Relaxed structures: PdCoSi2

A uniaxial stress strained PdCoSi2 along [100]. Positive strain is tensile. Indices refer to the conventional cell of the ordered crystal (P21/m). The atoms and the rest of the lattice relaxed, so that the only stress is the imposed one.

PdCoSi2 (P21/m), +0.75% uniaxial strain along [100], relaxed in PBE (VASP):
{"group": "P2_1/m", "cell": {"a": 5.452, "b": 3.27, "c": 6.001, "beta": 90.98}, "sites": [["Co", "2e", 0.4951, 0.25, 0.6949], ["Pd", "2e", 0.0026, 0.75, 0.198], ["Si", "2e", 0.2133, 0.75, 0.571], ["Si", "2e", 0.3418, 0.25, 0.0735]]}

PdCoSi2 (P21/m), +1.5% uniaxial strain along [100], relaxed in PBE (VASP):
{"group": "P2_1/m", "cell": {"a": 5.492, "b": 3.247, "c": 6.007, "beta": 91.0}, "sites": [["Co", "2e", 0.4954, 0.25, 0.6947], ["Pd", "2e", 0.0022, 0.75, 0.1981], ["Si", "2e", 0.2134, 0.75, 0.5699], ["Si", "2e", 0.3412, 0.25, 0.0724]]}

PdCoSi2 (P21/m), +2.25% uniaxial strain along [100], relaxed in PBE (VASP):
{"group": "P2_1/m", "cell": {"a": 5.533, "b": 3.225, "c": 6.011, "beta": 91.01}, "sites": [["Co", "2e", 0.4957, 0.25, 0.6944], ["Pd", "2e", 0.002, 0.75, 0.1982], ["Si", "2e", 0.2136, 0.75, 0.569], ["Si", "2e", 0.3407, 0.25, 0.0714]]}

PdCoSi2 (P21/m), +2.25% uniaxial strain along [100], other dimensions held, relaxed in PBE (VASP):
{"group": "P2_1/m", "cell": {"a": 5.533, "b": 3.294, "c": 5.994, "beta": 90.98}, "sites": [["Co", "2e", 0.4959, 0.25, 0.6949], ["Pd", "2e", 0.0015, 0.75, 0.1988], ["Si", "2e", 0.2152, 0.75, 0.5723], ["Si", "2e", 0.3416, 0.25, 0.0733]]}
